Relaxed structures: FePt2Ni

Superlattices of FePt2Ni and FePt2Cu were built with (110) interfaces. Each has n planes of Ni and then n of Cu, and n was varied. Each stands free: its atoms and lattice relaxed, so the two kinds of layer share one in-plane lattice. The two pure crystals are given unstrained, in the same structure.

FePt2Cu (P4/mmm), spin-polarized, not the ground state, relaxed in PBE (VASP):
{"group": "P4/mmm", "cell": {"a": 3.96, "c": 3.579}, "sites": [["Cu", "1c", 0.5, 0.5, 0], ["Fe", "1a", 0, 0, 0], ["Pt", "2e", 0, 0.5, 0.5]]}
